Relaxed structures: AuCu5

A uniaxial stress strained AuCu5 along [001]. Positive strain is tensile. Indices refer to the conventional cell of the ordered crystal (Pmmn). On the cubic axes of the simpler crystal in which Cu and Au aren't told apart, [001] is of the type <110>. The atoms and the rest of the lattice relaxed, so that the only stress is the imposed one.

AuCu5 (Pmmn), relaxed in r2SCAN (VASP):
{"group": "Pmmn", "origin": 2, "cell": {"a": 3.631, "b": 7.887, "c": 5.265}, "sites": [["Au", "2b", 0.25, 0.75, 0.3747], ["Cu", "2b", 0.25, 0.75, 0.8776], ["Cu", "4e", 0.25, 0.077, 0.883], ["Cu", "4e", 0.25, 0.0835, 0.3629]]}

AuCu5 (Pmmn), relaxed in PBEsol (VASP):
{"group": "Pmmn", "origin": 2, "cell": {"a": 3.616, "b": 7.845, "c": 5.231}, "sites": [["Au", "2b", 0.25, 0.75, 0.374], ["Cu", "2b", 0.25, 0.75, 0.8769], ["Cu", "4e", 0.25, 0.0772, 0.8826], ["Cu", "4e", 0.25, 0.0834, 0.3642]]}

AuCu5 (Pmmn), -1.5% uniaxial strain along [001], relaxed in r2SCAN (VASP):
{"group": "Pmmn", "origin": 2, "cell": {"a": 3.665, "b": 7.892, "c": 5.185}, "sites": [["Au", "2b", 0.25, 0.75, 0.3735], ["Cu", "2b", 0.25, 0.75, 0.8763], ["Cu", "4e", 0.25, 0.0764, 0.8823], ["Cu", "4e", 0.25, 0.0835, 0.365]]}

AuCu5 (Pmmn), -1.5% uniaxial strain along [001], relaxed in PBEsol (VASP):
{"group": "Pmmn", "origin": 2, "cell": {"a": 3.648, "b": 7.851, "c": 5.153}, "sites": [["Au", "2b", 0.25, 0.75, 0.3734], ["Cu", "2b", 0.25, 0.75, 0.8761], ["Cu", "4e", 0.25, 0.0767, 0.8817], ["Cu", "4e", 0.25, 0.0835, 0.3657]]}

AuCu5 (Pmmn), -0.75% uniaxial strain along [001], relaxed in r2SCAN (VASP):
{"group": "Pmmn", "origin": 2, "cell": {"a": 3.65, "b": 7.89, "c": 5.225}, "sites": [["Au", "2b", 0.25, 0.75, 0.3741], ["Cu", "2b", 0.25, 0.75, 0.8771], ["Cu", "4e", 0.25, 0.0766, 0.8826], ["Cu", "4e", 0.25, 0.0835, 0.364]]}

AuCu5 (Pmmn), -0.75% uniaxial strain along [001], relaxed in PBEsol (VASP):
{"group": "Pmmn", "origin": 2, "cell": {"a": 3.632, "b": 7.848, "c": 5.192}, "sites": [["Au", "2b", 0.25, 0.75, 0.3736], ["Cu", "2b", 0.25, 0.75, 0.8765], ["Cu", "4e", 0.25, 0.0769, 0.8822], ["Cu", "4e", 0.25, 0.0834, 0.3651]]}

AuCu5 (Pmmn), +0.75% uniaxial strain along [001], relaxed in r2SCAN (VASP):
{"group": "Pmmn", "origin": 2, "cell": {"a": 3.613, "b": 7.885, "c": 5.304}, "sites": [["Au", "2b", 0.25, 0.75, 0.3746], ["Cu", "2b", 0.25, 0.75, 0.8775], ["Cu", "4e", 0.25, 0.0774, 0.8839], ["Cu", "4e", 0.25, 0.0834, 0.3623]]}

AuCu5 (Pmmn), +0.75% uniaxial strain along [001], relaxed in PBEsol (VASP):
{"group": "Pmmn", "origin": 2, "cell": {"a": 3.599, "b": 7.841, "c": 5.271}, "sites": [["Au", "2b", 0.25, 0.75, 0.3742], ["Cu", "2b", 0.25, 0.75, 0.8772], ["Cu", "4e", 0.25, 0.0774, 0.8831], ["Cu", "4e", 0.25, 0.0834, 0.3635]]}

AuCu5 (Pmmn), +1.5% uniaxial strain along [001], relaxed in r2SCAN (VASP):
{"group": "Pmmn", "origin": 2, "cell": {"a": 3.595, "b": 7.882, "c": 5.343}, "sites": [["Au", "2b", 0.25, 0.75, 0.3744], ["Cu", "2b", 0.25, 0.75, 0.8772], ["Cu", "4e", 0.25, 0.0777, 0.8849], ["Cu", "4e", 0.25, 0.0834, 0.3619]]}

AuCu5 (Pmmn), +1.5% uniaxial strain along [001], relaxed in PBEsol (VASP):
{"group": "Pmmn", "origin": 2, "cell": {"a": 3.582, "b": 7.838, "c": 5.31}, "sites": [["Au", "2b", 0.25, 0.75, 0.3745], ["Cu", "2b", 0.25, 0.75, 0.8776], ["Cu", "4e", 0.25, 0.0777, 0.8837], ["Cu", "4e", 0.25, 0.0834, 0.3628]]}

AuCu5 (Pmmn), +1.5% uniaxial strain along [001], other dimensions held, relaxed in r2SCAN (VASP):
{"group": "Pmmn", "origin": 2, "cell": {"a": 3.632, "b": 7.887, "c": 5.343}, "sites": [["Au", "2b", 0.25, 0.75, 0.3741], ["Cu", "2b", 0.25, 0.75, 0.877], ["Cu", "4e", 0.25, 0.0777, 0.8848], ["Cu", "4e", 0.25, 0.0838, 0.3621]]}

AuCu5 (Pmmn), +1.5% uniaxial strain along [001], other dimensions held, relaxed in PBEsol (VASP):
{"group": "Pmmn", "origin": 2, "cell": {"a": 3.615, "b": 7.845, "c": 5.31}, "sites": [["Au", "2b", 0.25, 0.75, 0.3744], ["Cu", "2b", 0.25, 0.75, 0.8775], ["Cu", "4e", 0.25, 0.0777, 0.8834], ["Cu", "4e", 0.25, 0.0837, 0.3631]]}
